Relaxed structures: RuCoNi2

Films of RuCoNi2 with (11-20) faces were cut to different thicknesses. Each has the bulk's composition, and bare surfaces. The in-plane lattice was held at the bulk's, and all atoms relaxed.

The (11-20) surface of RuCoNi2 (P-6m2), 3.8 Å film, spin-polarized, relaxed in PBEsol:
12
Lattice="8.0738 0 0 0 4.411 0 0 0 15.5467" pbc="T T F"
Ni 1.976 0.791 6.624
Ni 6.097 0.791 6.624
Ru 4.037 2.147 6.569
Co 0 2.134 6.676
Ni 1.962 3.022 7.773
Ni 6.112 3.022 7.773
Ru 4.037 4.344 7.773
Co 0 4.351 7.773
Ni 1.976 0.791 8.922
Ni 6.097 0.791 8.922
Co 0 2.134 8.871
Ru 4.037 2.147 8.978

The (11-20) surface of RuCoNi2 (P-6m2), 3.8 Å film, spin-polarized, relaxed in r2SCAN (doubtful):
12
Lattice="8.1703 0 0 0 4.4262 0 0 0 15.5467" pbc="T T F"
Ni 1.991 0.775 6.626
Ni 6.179 0.775 6.626
Co 0 2.154 6.642
Ru 4.085 2.159 6.56
Ni 1.975 3.037 7.773
Ni 6.196 3.037 7.773
Co 0 4.394 7.773
Ru 4.085 4.36 7.773
Ni 1.991 0.775 8.92
Ni 6.179 0.775 8.92
Co 0 2.154 8.905
Ru 4.085 2.159 8.986

The (11-20) surface of RuCoNi2 (P-6m2), 5.1 Å film, spin-polarized, relaxed in PBEsol:
16
Lattice="8.0738 0 0 0 4.411 0 0 0 16.82" pbc="T T F"
Ru 4.037 2.183 6.56
Ni 1.971 0.785 6.658
Ni 6.103 0.785 6.658
Co 0 2.112 6.73
Ni 1.967 2.993 7.745
Ni 6.107 2.993 7.745
Ru 4.037 4.37 7.685
Co 0 4.363 7.759
Ni 1.967 0.788 9.075
Ni 6.107 0.788 9.075
Co 0 2.158 9.061
Ru 4.037 2.165 9.135
Co 0 4.317 10.09
Ni 1.971 2.991 10.162
Ni 6.103 2.991 10.162
Ru 4.037 4.388 10.26

The (11-20) surface of RuCoNi2 (P-6m2), 5.1 Å film, spin-polarized, relaxed in r2SCAN (doubtful):
16
Lattice="8.1703 0 0 0 4.4262 0 0 0 16.82" pbc="T T F"
Ru 4.085 2.203 6.407
Ni 1.982 0.779 6.688
Ni 6.188 0.779 6.688
Co 0 2.134 6.686
Ni 2.005 2.983 7.706
Ni 6.165 2.983 7.706
Ru 4.085 4.42 7.725
Co 0 4.375 7.775
Co 0 2.162 9.045
Ni 2.005 0.77 9.114
Ni 6.165 0.77 9.114
Ru 4.085 2.207 9.095
Ni 1.982 2.992 10.132
Ni 6.188 2.992 10.132
Co 0 4.347 10.134
Ru 4.085 4.416 10.413

The (11-20) surface of RuCoNi2 (P-6m2), 6.4 Å film, spin-polarized, relaxed in PBEsol:
20
Lattice="8.0738 0 0 0 4.411 0 0 0 18.0933" pbc="T T F"
Ru 4.037 2.164 6.536
Ni 1.934 0.774 6.666
Ni 6.14 0.774 6.666
Co 0 2.161 6.735
Ru 4.037 4.381 7.65
Ni 1.974 2.982 7.775
Ni 6.1 2.982 7.775
Co 0 4.358 7.823
Ni 1.99 0.743 9.047
Ni 6.083 0.743 9.047
Co 0 2.186 9.047
Ru 4.037 2.224 9.047
Ni 1.974 2.982 10.318
Ni 6.1 2.982 10.318
Co 0 4.358 10.27
Ru 4.037 4.381 10.444
Ni 1.934 0.774 11.427
Ni 6.14 0.774 11.427
Co 0 2.161 11.359
Ru 4.037 2.164 11.557

The (11-20) surface of RuCoNi2 (P-6m2), 6.4 Å film, spin-polarized, relaxed in r2SCAN (doubtful):
20
Lattice="8.1703 0 0 0 4.4262 0 0 0 18.0933" pbc="T T F"
Ru 4.085 2.215 6.489
Ni 1.978 0.762 6.679
Ni 6.192 0.762 6.679
Co 0 2.161 6.693
Ru 4.085 4.404 7.674
Ni 1.982 2.983 7.772
Ni 6.188 2.983 7.772
Co 0 4.401 7.786
Ni 1.999 0.733 9.047
Ni 6.172 0.733 9.047
Co 0 2.189 9.047
Ru 4.085 2.213 9.047
Ni 1.982 2.983 10.321
Ni 6.188 2.983 10.321
Co 0 4.401 10.308
Ru 4.085 4.404 10.42
Ni 1.978 0.762 11.415
Ni 6.192 0.762 11.415
Co 0 2.161 11.401
Ru 4.085 2.215 11.605

The (11-20) surface of RuCoNi2 (P-6m2), 7.6 Å film, spin-polarized, relaxed in PBEsol:
24
Lattice="8.0738 0 0 0 4.411 0 0 0 19.3667" pbc="T T F"
Ru 4.037 2.177 6.529
Ni 1.944 0.785 6.679
Ni 6.13 0.785 6.679
Co 0 2.151 6.759
Ru 4.037 4.382 7.639
Ni 1.974 2.988 7.796
Ni 6.099 2.988 7.796
Co 0 4.361 7.814
Ni 1.973 0.737 9.063
Ni 6.101 0.737 9.063
Co 0 2.184 9.086
Ru 4.037 2.193 9.067
Ni 1.973 2.942 10.303
Ni 6.101 2.942 10.303
Co 0 4.39 10.281
Ru 4.037 4.398 10.3
Ni 1.974 0.782 11.571
Ni 6.099 0.782 11.571
Co 0 2.156 11.553
Ru 4.037 2.176 11.728
Co 0 4.356 12.608
Ni 1.944 2.99 12.688
Ni 6.13 2.99 12.688
Ru 4.037 4.382 12.838

The (11-20) surface of RuCoNi2 (P-6m2), 7.6 Å film, spin-polarized, relaxed in r2SCAN (doubtful):
24
Lattice="8.1703 0 0 0 4.4262 0 0 0 19.3667" pbc="T T F"
Ru 4.085 2.228 6.446
Ni 1.972 0.764 6.703
Ni 6.199 0.764 6.703
Co 0 2.164 6.723
Ru 4.085 4.411 7.679
Ni 1.988 2.984 7.783
Ni 6.182 2.984 7.783
Co 0 4.403 7.791
Ru 4.085 2.191 9.041
Ni 1.978 0.729 9.068
Ni 6.192 0.729 9.068
Co 0 2.206 9.086
Ni 1.978 2.942 10.299
Ni 6.192 2.942 10.299
Co 0 4.419 10.281
Ru 4.085 4.404 10.326
Ni 1.988 0.771 11.584
Ni 6.182 0.771 11.584
Co 0 2.19 11.576
Ru 4.085 2.198 11.688
Co 0 4.377 12.644
Ni 1.972 2.977 12.664
Ni 6.199 2.977 12.664
Ru 4.085 0.015 12.92
